Computed properties of Pt2Pd2Ni5 (C2/m)

The starting structure is a calculated one from the Alexandria database (agm003316790).

Method
Structure relaxed by r2SCAN in our DFT code. Also run on that structure: the hybrid HSE06 (our DFT code). Relaxed separately: PBEsol (our DFT code).

Computing times, on virtual CPUs of a shared Intel Xeon server
Method | k-points | One run
r2SCAN (our DFT code) | 8×8×5 | 87 s on 4 CPUs
r2SCAN (VASP) | 8×8×5 | not given
PBEsol (our DFT code) | 8×8×5 | 89 s on 2 CPUs
r2SCAN (our DFT code, second run) | 8×8×5 | 2.5 min on 2 CPUs
HSE06 (our DFT code) | 8×8×5 | 3.1 min on 16 CPUs
HISS (our DFT code) | 8×8×5 | 6.9 min on 16 CPUs
PBEsol+DMFT (w2dynamics) | 10×10×6 | not given
One run is the wall time to compute the 9-atom cell from scratch, at fixed geometry with those k-points, plus any analysis of its bands, orbitals and charges, which differs between methods. DMFT's k-points and times are for primitive cells, which can have fewer atoms, and one run covers its bands and all the iterations of its loop.

r2SCAN tends to overstate a metal's moments. HSE06 tends to make a metal's bands too wide and its moments too large, so a GGA is often nearer to measurement. The density of states is a broadened average over interpolated bands, and can be 20% or more from the value at the Fermi level itself. Bulk Pt2Pd2Ni5 was computed with parallel spins. At its relaxed geometry under PBEsol, one antiparallel start ends about 30 meV per magnetic atom higher, and no other order was tried.

Properties
Formation energy (eV/atom): r2SCAN gives −0.049, PBEsol gives −0.019
Spin moment per atom (μB): r2SCAN gives 0.62, HSE06 gives 0.68, PBEsol gives 0.55
Volume per atom (Å³): r2SCAN gives 12.74, PBEsol gives 12.48
Bulk modulus (GPa): PBEsol gives 230
Density of states at E_F (states/eV per atom): r2SCAN gives 1.10, HSE06 gives 0.31, PBEsol gives 1.58

It has no band gap in r2SCAN, and the states at the Fermi level are mainly Ni d. It has none in HSE06 or HISS either. Dynamical mean-field theory (PBEsol+DMFT in w2dynamics; U = 8.5 eV and J = 0.93 eV on Ni d; U = 5.1 eV and J = 0.7 eV on Pd d) describes the paramagnet at 600 K. Such results depend on U and J. The paramagnet is a Fermi liquid. It has a mass enhancement of 2.1 and no large unscreened d moment.

Stability
At 0 K, PBEsol finds no imaginary vibration at the zone centre.

Structure
The crystal is monoclinic (C2/m). Its primitive cell in fractional coordinates:
a, b, c = 5.82, 5.82, 5.847 Å; α, β, γ = 107.52°, 107.52°, 37.65°
Ni 0 0 0
Ni 0.2187 0.2187 0.3164
Ni 0.7813 0.7813 0.6836
Ni 0.3332 0.3332 0.005
Ni 0.6668 0.6668 0.995
Pd 0.1205 0.1205 0.6779
Pd 0.8795 0.8795 0.3221
Pt 0.4374 0.4374 0.6782
Pt 0.5626 0.5626 0.3218